Relaxed structures: NdC3O6H3

In NdC3O6H3, every Nd atom was replaced by Y, La or Ce. Each began in the structure of NdC3O6H3, and the atoms and the lattice relaxed within its symmetry.

YC3O6H3 (R3m), relaxed in PBEsol (VASP):
{"group": "R3m", "cell": {"a": 10.348, "c": 3.918}, "sites": [["C", "9b", 0.0255, 0.5127, 0.9869], ["H", "9b", 0.1724, 0.3448, 0.0498], ["O", "9b", 0.0837, 0.1674, 0.3739], ["O", "9b", 0.2025, 0.4049, 0.5535], ["Y", "3a", 0, 0, 0.8677]]}

LaC3O6H3 (R3m), relaxed in PBEsol (VASP):
{"group": "R3m", "cell": {"a": 10.711, "c": 4.11}, "sites": [["C", "9b", 0.0271, 0.5135, 0.9877], ["H", "9b", 0.1719, 0.3439, 0.0638], ["La", "3a", 0, 0, 0.8639], ["O", "9b", 0.0851, 0.1702, 0.3678], ["O", "9b", 0.1993, 0.3985, 0.5461]]}

YC3O6H3 (R3m), held on the lattice of NdC3O6H3, relaxed in PBEsol (VASP):
{"group": "R3m", "cell": {"a": 10.554, "c": 4.026}, "sites": [["C", "9b", 0.0259, 0.513, 0.9887], ["H", "9b", 0.1714, 0.3429, 0.0578], ["O", "9b", 0.0845, 0.1691, 0.3744], ["O", "9b", 0.2023, 0.4045, 0.5459], ["Y", "3a", 0, 0, 0.8596]]}
